Crystal record: Nb3TiCN2 (Immm)

Nb3TiCN2 was built from Nb3MoCN2 (Immm; itself made from Nb4N3 by substitution) by replacing Mo by Ti.

The geometry is from r2SCAN (500 eV cutoff) under symmetry constraints. Values from the hybrid HSE06 follow a separate relaxation.

Computing times, on virtual CPUs of a shared AMD EPYC server
Method | k-points | One run
r2SCAN | 12×12×12 | 1.9 min on 1 CPU
r2SCAN+rVV10 | 12×12×12 | 60 s on 1 CPU
HSE06 | 10×10×10 | 41 s on 8 CPUs
HSE03 | 10×10×10 | 39 s on 8 CPUs
One run is the wall time to compute the 7-atom cell from scratch, at fixed geometry with those k-points, plus any analysis of its bands, orbitals and charges, which differs between methods.

The formation energy's elemental references include diamond-cubic C. The resistivity is only the part that phonons cause in a perfect, ordered crystal, by the Boltzmann equation with harmonic phonons and no thermal expansion. In tests, half of 74 compounds measured 1.1 to 2 times r2SCAN's value, or 1.2 to 2.1 times PBEsol's, in part from their defects. A quarter measured more, carbides often several times as much, and a few about a third less than was computed. With a mean free path under about 3 nm a real metal's resistivity begins to saturate. That is left out, and may be why PBEsol puts titanium's and vanadium's about 25% high. Vanadium's is 60% high in r2SCAN, which makes its coupling too strong. The mean over directions is the inverse of the mean conductivity, and is near a polycrystal's value. HSE06 tends to make a metal's bands too wide and its moments too large, so a GGA is often nearer to measurement.

The crystal is orthorhombic (Immm). Its primitive cell in extended XYZ format, in Å:
7
Lattice="-2.1835 2.2044 4.3372 2.1835 -2.2044 4.3372 2.1835 2.2044 -4.3372" pbc="T T T"
C 0 0 0
N 0 2.204 2.213
N 2.183 0 2.125
Nb 0 2.204 0
Nb 0 0 6.6
Nb 0 0 2.075
Ti 2.183 0 0

At 0 K, r2SCAN finds no imaginary vibration in a supercell of 448 atoms.

Formation energy (eV/atom): r2SCAN gives −1.080, HSE06 gives −1.052
Volume per atom (Å³): r2SCAN gives 11.93, HSE06 gives 11.72
Resistivity from phonons at 300 K (mean over directions), in μΩ cm: r2SCAN gives 50.2

It has no band gap in r2SCAN, and the states at the Fermi level are mainly Nb d and Ti d. It has none in HSE06 or HSE03 either.